Crystal record: NiAu2AgIn2 (R3m)

This crystal was modelled from PdAu2AgIn2 (R3m; itself made from AuIn2 by substitution) by replacing Pd by Ni.

How was it computed?
We optimised the atoms and lattice with plane-wave r2SCAN in our DFT code, keeping the symmetry. We then ran the hybrid HSE06 (our DFT code) on the result. For comparison we relaxed it with PBEsol (our DFT code) and the machine-learned potential PET-OMat-S.

Computing times, on virtual CPUs of a shared AMD EPYC server
Method | k-points | One run
r2SCAN (our DFT code) | 10×10×10 | 2.7 min on 1 CPU
r2SCAN (VASP) | 10×10×10 | not given
PBEsol (our DFT code) | 10×10×10 | 1.7 min on 1 CPU
r2SCAN+rVV10 (our DFT code) | 10×10×10 | 94 s on 1 CPU
HSE06 (our DFT code) | 8×8×8 | 2.3 min on 8 CPUs
PET-OMat-S | n/a | under 1 s on 1 CPU
PBEsol+DMFT (w2dynamics) | 10×10×10 | not given
One run is the wall time to compute the 6-atom cell from scratch, at fixed geometry with those k-points, plus any analysis of its bands, orbitals and charges, which differs between methods. DMFT's k-points and times are for primitive cells, which can have fewer atoms, and one run covers its bands and all the iterations of its loop.

A machine-learned potential finds that this structure, once disturbed, distorts and gains at least 96 meV per atom. The properties listed below are for a state with no moment on Ni. HSE06 tends to make a metal's bands too wide and its moments too large, so a GGA is often nearer to measurement. The density of states is a broadened average over interpolated bands, and can be 20% or more from the value at the Fermi level itself.

What does the calculation predict?
Property | Method and value
Formation energy (eV/atom) | r2SCAN gives 0.002, PBEsol gives 0.046, PET-OMat-S gives 0.005
Volume per atom (Å³) | r2SCAN gives 20.46, PBEsol gives 20.00, PET-OMat-S gives 21.25
Density of states at E_F (states/eV per atom) | r2SCAN gives 0.50, HSE06 gives 0.40, PBEsol gives 0.52

It has no band gap in r2SCAN. It has none in HSE06 either. Dynamical mean-field theory (PBEsol+DMFT in w2dynamics; U = 8.5 eV and J = 0.93 eV on Ni d) describes the paramagnet at 600 K. Such results depend on U and J. The paramagnet is a Fermi liquid. It has a mass enhancement of 1.6 and no large unscreened d moment.

What is known of its stability?
At 0 K, PET-OMat-S finds almost no stiffness against one strain.

Where are the atoms?
data_NiAu2AgIn2
_symmetry_space_group_name_H-M 'R3m'
_symmetry_Int_Tables_number 160
_cell_length_a 4.144
_cell_length_b 4.144
_cell_length_c 24.757
_cell_angle_alpha 90
_cell_angle_beta 90
_cell_angle_gamma 120
loop_
_atom_site_label
_atom_site_fract_x
_atom_site_fract_y
_atom_site_fract_z
Ni1 0 0 0.6134
Ag1 0 0 0.1139
In1 0 0 0.3832
In2 0 0 0.8893
Au1 0 0 0.9967
Au2 0 0 0.5035